Crystal record: TaTi3Si4 (Fmmm)

TaTi3Si4 was built from TiSi (Pmm2) by replacing 25% of the Ti by Ta in an ordered pattern.

VASP relaxed the cell in PBE, with PBE PAW potentials (Si, Ti_sv, Ta_pv), a 450 eV cutoff, Gaussian smearing of 0.1 eV.

Computing times, on virtual CPUs of a shared server
Method | k-points | One run
PBE (VASP) | 9×9×9 | 4.3 min on 2 CPUs
One run is the wall time to compute the 8-atom cell from scratch, at fixed geometry with those k-points, plus any analysis of its bands, orbitals and charges, which differs between methods.

The density of states is a broadened average over interpolated bands, and can be 20% or more from the value at the Fermi level itself.

Formation energy (eV/atom): PBE gives −0.452
Volume per atom (Å³): PBE gives 14.98
Density of states within 0.4 eV of E_F (states/eV per atom): PBE gives 0.60

It has no band gap in PBE, and the states at the Fermi level are mainly Ti d. The machine-learned potential SevenNet-0 has no result, as it relaxes the crystal to another structure.

Its PBE energy of mixing from TiSi and TaSi in the Cmmm structure is +3 meV/atom.

The crystal is orthorhombic (Fmmm). Its primitive cell in POSCAR format:
TaTi3Si4
1.0
3.7886 -3.5967 0
3.7886 3.5967 0
0 3.5967 4.3968
Si Ta Ti
4 1 3
Direct
0.5254 0.9746 0.0508
0.5254 0.9746 0.5508
0.0254 0.4746 0.0508
0.0254 0.4746 0.5508
0.5254 0.4746 0.5508
0.5254 0.4746 0.0508
0.0254 0.9746 0.5508
0.0254 0.9746 0.0508